Co7P5Sb2 (Cmc21)

The starting structure is that of NiP (Cmc21), with Ni replaced by Co, and the P on one of its sites replaced by Sb.

VASP relaxed the atoms and the lattice in PBE, with PBE PAW potentials (P, Co, Sb), a 520 eV cutoff, Gaussian smearing of 0.1 eV and 5×4×4 k-points along the computed cell's own vectors. The spins are collinear and spin–orbit coupling is left out, so no moment has an orbital part. An atom's moment is the part within a sphere round it, so the atoms' moments needn't add up to the cell's.

Computing times, on virtual CPUs of a shared Intel Xeon server
Method | k-points | Work | Runs | Total CPU time
PBE (VASP) | 5×4×4 | 1 cell of 28 atoms, relaxed | 5 | 7 h
A total includes any relaxation, mostly from another method's geometry, and further runs for band edges, spin states, other properties or references, whose cells and meshes can differ.

The PBE formation energy is against the pure elements, each relaxed by the same method, and has no fitted corrections. In a test on known compounds, such values lay typically 0.05 eV per atom from measured enthalpies, and over 0.18 in one case of ten. It doesn't show whether the crystal is stable against other compounds.

The crystal is orthorhombic, Cmc21 (No. 36), with a = 23.673 Å, b = 6.129 Å, c = 5.124 Å. These and the sites are of the conventional cell, and the computed one has 28 atoms.

Element | Site | Position | Spin moment in PBE (μB)
P | 8b | 0.3521, 0.1876, 0.0763 | 0.00
P | 8b | 0.2165, 0.2112, 0.1847 | 0.00
P | 4a | 0, 0.6919, 0.2446 | 0.00
Co | 8b | 0.0595, 0.4417, 0.4679 | 0.00
Co | 8b | 0.1674, 0.0492, 0.8778 | 0.00
Co | 8b | 0.2879, 0.0444, 0.3568 | 0.00
Co | 4a | 0, 0.0443, 0.4251 | 0.00
Sb | 8b | 0.0797, 0.1733, 0.1198 | 0.00

Net spin moment of the 28-atom cell: PBE gives 0.00 μB
Formation energy: PBE gives −0.397 eV/atom
Volume: PBE gives 13.28 Å³ per atom

In PBE the state given has no atom with a moment of 0.1 μB or more, and no gap or one of under 0.1 eV. Its spins started with sizes of 2.5 μB on Co. The crystal was first relaxed from a start with parallel spins, and two other patterns of signs were then tried at that geometry. Both ended with much the same moments as the first. An order that wasn't tried may lie lower. The relaxation kept the symmetry of the atoms and their starting spins. Any distortions of under 0.02 Å were then averaged out.